Tetragonal YSc3Ga3N7 from first principles

YSc3Ga3N7 was modelled from YSc3In3N7 (I4mm; itself made from ScN by substitution) by replacing In by Ga.

How was it computed?
We optimised the atoms and lattice with plane-wave PBE in VASP, keeping the symmetry. We then ran r2SCAN+rVV10 (VASP) on the result. For comparison we relaxed it with the machine-learned potential MACE-MPA-0.

Computing times, on virtual CPUs of a shared server
Method | k-points | One run
PBE (VASP) | 8×8×8 | 2.2 min on 6 CPUs
r2SCAN+rVV10 (VASP) | 8×8×8 | 5.7 min on 12 CPUs
MACE-MPA-0 | n/a | under 1 s on 1 CPU
One run is the wall time to compute the 14-atom cell from scratch, at fixed geometry with those k-points, plus any analysis of its bands, orbitals and charges, which differs between methods.

A machine-learned potential finds that this structure, once disturbed, distorts and gains at least 63 meV per atom.

Where are the atoms?
data_YSc3Ga3N7
_symmetry_space_group_name_H-M 'I4mm'
_symmetry_Int_Tables_number 107
_cell_length_a 3.239
_cell_length_b 3.239
_cell_length_c 30.52
_cell_angle_alpha 90
_cell_angle_beta 90
_cell_angle_gamma 90
loop_
_atom_site_label
_atom_site_fract_x
_atom_site_fract_y
_atom_site_fract_z
N1 0 0 0.0722
N2 0 0 0.6521
N3 0 0 0.2219
N4 0 0 0.7863
N5 0 0 0.3508
N6 0 0 0.9215
N7 0 0 0.494
Sc1 0 0 0.9945
Sc2 0 0 0.1531
Sc3 0 0 0.4209
Y1 0 0 0.5732
Ga1 0 0 0.7205
Ga2 0 0 0.2865
Ga3 0 0 0.8526

What does the calculation predict?
Property | Method and value
Band gap (eV) | PBE gives 0.14, r2SCAN+rVV10 gives 0.50
Formation energy (eV/atom) | PBE gives −1.003, MACE-MPA-0 gives −1.019
Volume per atom (Å³) | PBE gives 11.44, MACE-MPA-0 gives 11.47

The PBE gap is so narrow that the bands may be crossed or inverted.

What is known of its stability?
At 0 K, MACE-MPA-0 finds it unstable, with imaginary vibration at the zone centre (down to 292i cm⁻¹).